Relaxed structures: Rb2Te

One point defect at a time was put into Rb2Te: Te vacancy; Rb vacancy. The perfect cell has 24 atoms. Its lattice was held, and the atoms relaxed.

Rb2Te (Fm-3m), relaxed in PBE+D3(BJ) (VASP):
{"group": "Fm-3m", "cell": {"a": 8.461}, "sites": [["Rb", "8c", 0.25, 0.25, 0.25], ["Te", "4a", 0, 0, 0]]}

A neutral Te vacancy in Rb2Te (Fm-3m), 24-atom cell, relaxed in PBEsol (GPAW):
{"group": "Fm-3m", "cell": {"a": 16.85}, "sites": [["Rb", "32f", 0.1244, 0.1244, 0.3756], ["Rb", "32f", 0.1271, 0.1271, 0.1271], ["Te", "4b", 0, 0, 0.5], ["Te", "24d", 0, 0.25, 0.25]]}

A neutral Te vacancy in Rb2Te (Fm-3m), 24-atom cell, relaxed in PBE+D3(BJ) (VASP):
{"group": "Fm-3m", "cell": {"a": 16.922}, "sites": [["Rb", "32f", 0.1246, 0.1246, 0.3754], ["Rb", "32f", 0.1258, 0.1258, 0.1258], ["Te", "4b", 0, 0, 0.5], ["Te", "24d", 0, 0.25, 0.25]]}

A neutral Rb vacancy in Rb2Te (Fm-3m), 24-atom cell, spin-polarized, relaxed in PBEsol (GPAW):
{"group": "F-43m", "cell": {"a": 16.85}, "sites": [["Rb", "4b", 0, 0, 0.5], ["Rb", "4c", 0.25, 0.25, 0.25], ["Rb", "4d", 0.25, 0.25, 0.75], ["Rb", "24f", 0, 0, 0.2405], ["Rb", "24g", 0.0008, 0.25, 0.75], ["Te", "16e", 0.1251, 0.1251, 0.6251], ["Te", "16e", 0.129, 0.129, 0.129]]}

A neutral Rb vacancy in Rb2Te (Fm-3m), 24-atom cell, spin-polarized, relaxed in PBE+D3(BJ) (VASP):
{"group": "F-43m", "cell": {"a": 16.922}, "sites": [["Rb", "4b", 0, 0, 0.5], ["Rb", "4c", 0.25, 0.25, 0.25], ["Rb", "4d", 0.25, 0.25, 0.75], ["Rb", "24f", 0, 0, 0.2404], ["Rb", "24g", 0.0009, 0.25, 0.75], ["Te", "16e", 0.1249, 0.1249, 0.6249], ["Te", "16e", 0.1286, 0.1286, 0.1286]]}
